Relaxed structures: SiGeO4

One point defect at a time was put into strained SiGeO4: Ge vacancy; Si-on-Ge antisite. The perfect cell has 24 atoms. Its lattice was held, and the atoms relaxed.

SiGeO4 (Cmmm), under -2.25% of biaxial strain in the (001) plane ({001} on the underlying tetragonal axes), relaxed in LDA (SIESTA):
{"group": "Cmmm", "cell": {"a": 5.926, "b": 5.991, "c": 2.818}, "sites": [["Ge", "2c", 0, 0.5, 0.5], ["O", "4g", 0.2051, 0.5, 0], ["O", "4j", 0, 0.1865, 0.5], ["Si", "2a", 0, 0, 0]]}

A neutral Ge vacancy in SiGeO4 (Cmmm), under -2.25% of biaxial strain in the (001) plane ({001} on the underlying tetragonal axes), 24-atom cell, spin-polarized, relaxed in PBEsol (VASP):
{"group": "Immm", "cell": {"a": 5.926, "b": 5.991, "c": 11.297}, "sites": [["Ge", "2b", 0, 0.5, 0.5], ["Ge", "4j", 0, 0.5, 0.2394], ["O", "4g", 0, 0.1774, 0], ["O", "4h", 0, 0.1886, 0.5], ["O", "8l", 0, 0.189, 0.2479], ["O", "8m", 0.2033, 0.5, 0.3734], ["O", "8m", 0.2141, 0.5, 0.1264], ["Si", "4i", 0, 0, 0.1264], ["Si", "4i", 0, 0, 0.3758]]}

A neutral Si-on-Ge antisite in SiGeO4 (Cmmm), under -2.25% of biaxial strain in the (001) plane ({001} on the underlying tetragonal axes), 24-atom cell, relaxed in PBEsol (VASP):
{"group": "Immm", "cell": {"a": 5.926, "b": 5.991, "c": 11.297}, "sites": [["Ge", "2b", 0, 0.5, 0.5], ["Ge", "4j", 0, 0.5, 0.2477], ["O", "4g", 0, 0.194, 0], ["O", "4h", 0, 0.1885, 0.5], ["O", "8l", 0, 0.1869, 0.2512], ["O", "8m", 0.1986, 0.5, 0.1186], ["O", "8m", 0.2045, 0.5, 0.3743], ["Si", "2d", 0, 0.5, 0], ["Si", "4i", 0, 0, 0.1242], ["Si", "4i", 0, 0, 0.3765]]}

A neutral Si-on-Ge antisite in SiGeO4 (Cmmm), under -2.25% of biaxial strain in the (001) plane ({001} on the underlying tetragonal axes), 24-atom cell, relaxed in LDA (SIESTA):
{"group": "Immm", "cell": {"a": 5.926, "b": 5.991, "c": 11.273}, "sites": [["Ge", "2b", 0, 0.5, 0.5], ["Ge", "4j", 0, 0.5, 0.2474], ["O", "4g", 0, 0.1935, 0], ["O", "4h", 0, 0.1875, 0.5], ["O", "8l", 0, 0.1858, 0.2514], ["O", "8m", 0.1987, 0.5, 0.1179], ["O", "8m", 0.2053, 0.5, 0.3742], ["Si", "2d", 0, 0.5, 0], ["Si", "4i", 0, 0, 0.124], ["Si", "4i", 0, 0, 0.3766]]}
